Relaxed structures: Li3YBi2

Films of Li3YBi2 with (10-10) faces were cut to different thicknesses. Each has the bulk's composition, and bare surfaces. Indices refer to the conventional cell of the ordered crystal (P-3m1). The in-plane lattice was held at the bulk's, and all atoms relaxed.

Li3YBi2 (P-3m1), relaxed in PBE (GPAW):
{"group": "P-3m1", "cell": {"a": 4.657, "c": 7.29}, "sites": [["Bi", "2d", "1/3", "2/3", 0.2466], ["Li", "1b", 0, 0, 0.5], ["Li", "2d", "1/3", "2/3", 0.6513], ["Y", "1a", 0, 0, 0]]}

The (10-10) surface of Li3YBi2 (P-3m1), 4.0 Å film, relaxed in PBE (GPAW):
6
Lattice="4.6571 0 0 0 7.2896 0 0 0 15.6871" pbc="T T F"
Li 0 4.615 6.27
Bi 0 1.85 6.731
Y 2.329 0 7.844
Li 2.329 3.645 7.844
Bi 0 5.439 8.956
Li 0 2.675 9.417

The (10-10) surface of Li3YBi2 (P-3m1), 8.1 Å film, relaxed in PBE (GPAW):
12
Lattice="4.6571 0 0 0 7.2896 0 0 0 19.7177" pbc="T T F"
Li 0 4.544 6.239
Bi 0 1.796 6.578
Li 2.329 3.405 7.817
Y 2.329 0.253 8.079
Bi 0 5.443 8.9
Li 0 2.556 9.314
Li 2.329 4.733 10.403
Bi 2.329 1.847 10.818
Y 0 7.037 11.639
Li 0 3.885 11.901
Bi 2.329 5.494 13.139
Li 2.329 2.746 13.479

The (10-10) surface of Li3YBi2 (P-3m1), 12.1 Å film, relaxed in PBE (GPAW):
18
Lattice="4.6571 0 0 0 7.2896 0 0 0 23.7483" pbc="T T F"
Li 0 4.593 6.322
Bi 0 1.82 6.518
Li 2.329 3.388 7.796
Y 2.329 0.24 8.012
Bi 0 5.527 9.015
Li 0 2.585 9.225
Li 2.329 4.77 10.386
Bi 2.329 1.863 10.663
Y 0 0 11.874
Li 0 3.645 11.874
Bi 2.329 5.427 13.086
Li 2.329 2.52 13.362
Li 0 4.704 14.523
Bi 0 1.763 14.734
Y 2.329 7.049 15.736
Li 2.329 3.901 15.952
Bi 0 5.469 17.23
Li 0 2.696 17.427

The (10-10) surface of Li3YBi2 (P-3m1), 16.1 Å film, relaxed in PBE (GPAW):
24
Lattice="4.6571 0 0 0 7.2896 0 0 0 27.7789" pbc="T T F"
Li 0 4.593 6.32
Bi 0 1.824 6.506
Li 2.329 3.404 7.814
Y 2.329 0.251 7.994
Bi 0 5.533 9.019
Li 0 2.59 9.208
Li 2.329 4.809 10.435
Bi 2.329 1.88 10.631
Li 0 3.664 11.847
Y 0 0.016 11.865
Bi 2.329 5.509 13.175
Li 2.329 2.574 13.29
Li 0 4.716 14.489
Bi 0 1.78 14.604
Li 2.329 3.626 15.932
Y 2.329 7.273 15.914
Bi 0 5.409 17.148
Li 0 2.48 17.344
Li 2.329 4.7 18.571
Bi 2.329 1.756 18.76
Y 0 7.039 19.785
Li 0 3.885 19.965
Bi 2.329 5.465 21.273
Li 2.329 2.696 21.459
